Relaxed structures: GeSi3O8

Shear strain was applied to GeSi3O8 between [001] and [100]. The strain is the decrease of the right angle between them, in hundredths of a radian. Indices refer to the conventional cell of the ordered crystal (Pmmm). On the tetragonal axes of the simpler crystal in which Si and Ge aren't told apart, [001] is of the type <110> and [100] is of the type <001>. Only the atoms relaxed in the strained cells.

GeSi3O8 (Pmmm), +0.75% shear strain between [001] and [100], relaxed in PBEsol (VASP):
{"group": "P2/m", "cell": {"a": 2.734, "b": 6.004, "c": 6.033, "beta": 90.43}, "sites": [["Ge", "1g", 0.5, 0, 0.5], ["O", "2i", 0, 0.3072, 0], ["O", "2k", 0, 0.2044, 0.5], ["O", "2m", 0.499, 0, 0.8136], ["O", "2n", 0.4996, 0.5, 0.3064], ["Si", "1a", 0, 0, 0], ["Si", "1e", 0.5, 0.5, 0], ["Si", "1f", 0, 0.5, 0.5]]}

GeSi3O8 (Pmmm), +1.5% shear strain between [001] and [100], relaxed in PBEsol (VASP):
{"group": "P2/m", "cell": {"a": 2.734, "b": 6.004, "c": 6.033, "beta": 90.86}, "sites": [["Ge", "1g", 0.5, 0, 0.5], ["O", "2i", 0, 0.3072, 0], ["O", "2k", 0, 0.2044, 0.5], ["O", "2m", 0.498, 0, 0.8136], ["O", "2n", 0.4993, 0.5, 0.3064], ["Si", "1a", 0, 0, 0], ["Si", "1e", 0.5, 0.5, 0], ["Si", "1f", 0, 0.5, 0.5]]}

GeSi3O8 (Pmmm), +2.25% shear strain between [001] and [100], relaxed in PBEsol (VASP):
{"group": "P2/m", "cell": {"a": 2.734, "b": 6.004, "c": 6.033, "beta": 91.29}, "sites": [["Ge", "1g", 0.5, 0, 0.5], ["O", "2i", 0, 0.3072, 0], ["O", "2k", 0, 0.2044, 0.5], ["O", "2m", 0.497, 0, 0.8136], ["O", "2n", 0.499, 0.5, 0.3063], ["Si", "1a", 0, 0, 0], ["Si", "1e", 0.5, 0.5, 0], ["Si", "1f", 0, 0.5, 0.5]]}
